Relaxed structures: Mo3Cr3Si2

In Mo3Cr3Si2, every Si atom was replaced by Ga, Ge, Sn or Pb. Each began in the structure of Mo3Cr3Si2, and the atoms and the lattice relaxed within its symmetry.

Mo3Cr3Ga2 (R32), relaxed in r2SCAN (VASP):
{"group": "R32", "cell": {"a": 6.745, "c": 8.233}, "sites": [["Cr", "9d", 0, 0.7462, 0], ["Ga", "6c", 0, 0, 0.2401], ["Mo", "9e", 0, 0.2479, 0.5]]}

Mo3Cr3Ga2 (R32), relaxed in PBE (CP2K):
{"group": "R32", "cell": {"a": 6.807, "c": 8.306}, "sites": [["Cr", "9d", 0, 0.7461, 0], ["Ga", "6c", 0, 0, 0.2406], ["Mo", "9e", 0, 0.2478, 0.5]]}

Mo3Cr3Ge2 (R32), relaxed in PBE (CP2K):
{"group": "R32", "cell": {"a": 6.798, "c": 8.297}, "sites": [["Cr", "9d", 0, 0.7467, 0], ["Ge", "6c", 0, 0, 0.2396], ["Mo", "9e", 0, 0.2479, 0.5]]}

Mo3Cr3Sn2 (R32), relaxed in r2SCAN (VASP):
{"group": "R32", "cell": {"a": 7.014, "c": 8.494}, "sites": [["Cr", "9d", 0, 0.7373, 0], ["Mo", "9e", 0, 0.2413, 0.5], ["Sn", "6c", 0, 0, 0.2327]]}

Mo3Cr3Sn2 (R32), relaxed in PBE (CP2K):
{"group": "R32", "cell": {"a": 7.089, "c": 8.571}, "sites": [["Cr", "9d", 0, 0.7361, 0], ["Mo", "9e", 0, 0.2405, 0.5], ["Sn", "6c", 0, 0, 0.2319]]}

Mo3Cr3Pb2 (R32), spin-polarized, relaxed in r2SCAN (VASP) (doubtful):
{"group": "R32", "cell": {"a": 7.345, "c": 8.702}, "sites": [["Cr", "9d", 0, 0.7108, 0], ["Mo", "9e", 0, 0.2314, 0.5], ["Pb", "6c", 0, 0, 0.2194]]}

Mo3Cr3Ga2 (R32), held on the lattice of Mo3Cr3Si2, relaxed in PBEsol (GPAW):
{"group": "R32", "cell": {"a": 6.627, "c": 8.106}, "sites": [["Cr", "9d", 0, 0.7468, 0], ["Ga", "6c", 0, 0, 0.2405], ["Mo", "9e", 0, 0.2483, 0.5]]}

Mo3Cr3Ga2 (R32), held on the lattice of Mo3Cr3Si2, relaxed in r2SCAN (VASP):
{"group": "R32", "cell": {"a": 6.651, "c": 8.141}, "sites": [["Cr", "9d", 0, 0.7469, 0], ["Ga", "6c", 0, 0, 0.2402], ["Mo", "9e", 0, 0.2483, 0.5]]}

Mo3Cr3Ga2 (R32), held on the lattice of Mo3Cr3Si2, relaxed in PBE (CP2K):
{"group": "R32", "cell": {"a": 6.699, "c": 8.197}, "sites": [["Cr", "9d", 0, 0.7471, 0], ["Ga", "6c", 0, 0, 0.2418], ["Mo", "9e", 0, 0.2485, 0.5]]}
